Relaxed structures: CoPtNiAl

In CoPtNiAl, every Pt atom was replaced by Ti or Ir. Each began in the structure of CoPtNiAl, and the atoms and the lattice relaxed within its symmetry.

CoTiNiAl (Pmmm), relaxed in PBEsol (VASP):
{"group": "Pmmm", "cell": {"a": 2.83, "b": 4.076, "c": 4.214}, "sites": [["Al", "1f", 0.5, 0.5, 0], ["Co", "1g", 0, 0.5, 0.5], ["Ni", "1a", 0, 0, 0], ["Ti", "1d", 0.5, 0, 0.5]]}

CoTiNiAl (Pmmm), held on the lattice of CoPtNiAl, spin-polarized, relaxed in PBEsol (VASP):
{"group": "Pmmm", "cell": {"a": 3.619, "b": 3.656, "c": 3.692}, "sites": [["Al", "1g", 0, 0.5, 0.5], ["Co", "1f", 0.5, 0.5, 0], ["Ni", "1a", 0, 0, 0], ["Ti", "1d", 0.5, 0, 0.5]]}
